Computed properties of GaAlSe2 (Pnma)

GaAlSe2 was derived from GaAlTe2 (Pnma) by replacing Te by Se.

How was it computed?
Structure relaxed by r2SCAN in our DFT code. Also run on that structure: the hybrid HSE06 (our DFT code).

Computing times, on virtual CPUs of a shared AMD EPYC server
Method | k-points | One run
r2SCAN (our DFT code) | 4×6×2 | 91 s on 1 CPU
MS2 (GPAW) | 4×6×2 | not given
TASK (GPAW) | 4×6×2 | not given
HSE06 (our DFT code) | 2×3×1 | 53 s on 1 CPU
DD-r2SCANH (our DFT code) | 2×3×1 | 48 s on 2 CPUs
One run is the wall time to compute the 16-atom cell from scratch, at fixed geometry with those k-points, plus any analysis of its bands, orbitals and charges, which differs between methods. One run of DD-r2SCANH (our DFT code) leaves out the run for its permittivity.

For the thermal conductivity, force constants were fitted to randomly displaced supercells, with k-meshes of their own, for the phonons' Boltzmann equation with three-phonon, four-phonon and isotope scattering. The crystal is perfect, ordered and at its 0 K volume, and conduction and scattering by electrons are left out. With r2SCAN or PBEsol, half of about 90 measured crystals came within a fifth and nine in ten within a factor of 2, not counting the softest and most anharmonic, for which no value is given. Heat that tunnels between modes is added, by Wigner's formula. A random alloy can conduct several times less than an ordered one, and tens of times less if its masses differ widely. A learned potential lacks long-range dipole forces, and is typically 10 to 25% from DFT.

Where are the atoms?
data_GaAlSe2
_symmetry_space_group_name_H-M 'Pnma'
_symmetry_Int_Tables_number 62
_cell_length_a 6.364
_cell_length_b 3.875
_cell_length_c 15.99
_cell_angle_alpha 90
_cell_angle_beta 90
_cell_angle_gamma 90
loop_
_atom_site_label
_atom_site_fract_x
_atom_site_fract_y
_atom_site_fract_z
Al1 0.3277 0.25 0.1786
Ga1 0.133 0.25 0.9419
Se1 0.066 0.25 0.6006
Se2 0.4484 0.25 0.3206

What is known of its stability?
At 0 K, r2SCAN finds no imaginary vibration at the zone centre.

What does the calculation predict?
Property | Method and value
Band gap (eV) | r2SCAN gives 1.52, HSE06 gives 1.76
Formation energy (eV/atom) | r2SCAN gives −0.710
Volume per atom (Å³) | r2SCAN gives 24.64
Mean lattice thermal conductivity at 300 K (W/(m K)) | r2SCAN gives 1.87

In r2SCAN the gap is indirect; the valence edge is mainly Se p and Ga s. The machine-learned potential PET-OMat-S disagrees on the mean lattice thermal conductivity at 300 K, giving 1.23 W/(m K). PBEsol in our DFT code disagrees on the band gap, giving 1.04 eV.